Relaxed structures: Mo

In pure Mo, a fraction x of the Mo atoms was replaced by In. Every composition used one cell of 8 atoms, and the atoms and the lattice relaxed.

InMo (Pm-3m), relaxed in PBE:
{"group": "Pm-3m", "cell": {"a": 3.314}, "sites": [["In", "1a", 0, 0, 0], ["Mo", "1b", 0.5, 0.5, 0.5]]}
